LuNbC2 (R-3m)

LuNbC2 was derived from YNbC2 (R-3m; itself made from HfC by substitution) by replacing Y by Lu.

VASP relaxed the cell in PBEsol, with PBE PAW potentials (C, Nb_sv, Lu_3), a 520 eV cutoff, Gaussian smearing of 0.1 eV. A copy was also relaxed with the machine-learned potential PET-OMat-S.

Computing times, on virtual CPUs of a shared Intel Xeon (Granite Rapids) server
Method | k-points | One run
PBEsol (VASP) | 14×14×14 | not given
r2SCAN (our DFT code) | 14×14×14 | 2 min on 1 CPU
PET-OMat-S | n/a | under 1 s on 1 CPU
One run is the wall time to compute the 4-atom cell from scratch, at fixed geometry with those k-points, plus any analysis of its bands, orbitals and charges, which differs between methods.

The density of states is a broadened average over interpolated bands, and can be 20% or more from the value at the Fermi level itself. The formation energy's elemental references include diamond-cubic C. The Fermi velocity is from interpolated bands, which at times puts it 10 to 20% too low.

Property | PBEsol | PET-OMat-S
Formation energy (eV/atom) | −0.622 | −0.554
Volume per atom (Å³) | 12.29 | 12.73
Bulk modulus (GPa) | n/a | 208
Density of states at E_F (states/eV per atom) | 0.17 | n/a
Mean Fermi velocity (10⁵ m/s) | 5.2 | n/a

It has no band gap in PBEsol, and the states at the Fermi level are mainly C p and Nb d.

At 0 K, PET-OMat-S finds no imaginary vibration in a supercell of 32 atoms.

The crystal is trigonal (R-3m). Its primitive cell in extended XYZ format, in Å:
4
Lattice="1.618 0.9342 5.421 -1.618 0.9342 5.421 0 -1.8684 5.421" pbc="T T T"
C 0 0 12.071
C 0 0 4.192
Lu 0 0 8.131
Nb 0 0 0